Relaxed structures: LuNbO4

In LuNbO4 at 4 GPa, every Lu atom was replaced by Sc, V or La. Each began in the structure of LuNbO4, and the atoms and the lattice relaxed at 4 GPa within its symmetry.

LuNbO4 (P-4m2), at 4 GPa, relaxed in PBEsol (VASP):
{"group": "P-4m2", "cell": {"a": 3.518, "c": 5.251}, "sites": [["Lu", "1c", 0.5, 0.5, 0.5], ["Nb", "1a", 0, 0, 0], ["O", "2g", 0, 0.5, 0.1802], ["O", "2g", 0, 0.5, 0.7271]]}

ScNbO4 (P-4m2), at 4 GPa, relaxed in PBEsol (VASP):
{"group": "P-4m2", "cell": {"a": 3.464, "c": 5.103}, "sites": [["Nb", "1a", 0, 0, 0], ["O", "2g", 0, 0.5, 0.1823], ["O", "2g", 0, 0.5, 0.7102], ["Sc", "1c", 0.5, 0.5, 0.5]]}

VNbO4 (P-4m2), at 4 GPa, spin-polarized, relaxed in PBEsol (VASP):
{"group": "P-4m2", "cell": {"a": 3.404, "c": 4.976}, "sites": [["Nb", "1a", 0, 0, 0], ["O", "2g", 0, 0.5, 0.1933], ["O", "2g", 0, 0.5, 0.6986], ["V", "1c", 0.5, 0.5, 0.5]]}

LaNbO4 (P-4m2), at 4 GPa, relaxed in PBEsol (VASP):
{"group": "P-4m2", "cell": {"a": 3.582, "c": 5.629}, "sites": [["La", "1c", 0.5, 0.5, 0.5], ["Nb", "1a", 0, 0, 0], ["O", "2g", 0, 0.5, 0.1668], ["O", "2g", 0, 0.5, 0.7481]]}
